Relaxed structures: TiNb2N3

In TiNb2N3, every Ti atom was replaced by Cr, Zr, Ru or Hf. Each began in the structure of TiNb2N3, and the atoms and the lattice relaxed within its symmetry.

ZrNb2N3 (I4/mmm), unstable to distortion according to a learned potential, relaxed in PBE (VASP):
{"group": "I4/mmm", "cell": {"a": 3.162, "c": 13.523}, "sites": [["N", "2a", 0, 0, 0], ["N", "4e", 0, 0, 0.3351], ["Nb", "4e", 0, 0, 0.1741], ["Zr", "2b", 0, 0, 0.5]]}

ZrNb2N3 (I4/mmm), held on the lattice of TiNb2N3, relaxed in PBE (VASP):
{"group": "I4/mmm", "cell": {"a": 3.091, "c": 13.09}, "sites": [["N", "2a", 0, 0, 0], ["N", "4e", 0, 0, 0.3341], ["Nb", "4e", 0, 0, 0.1714], ["Zr", "2b", 0, 0, 0.5]]}
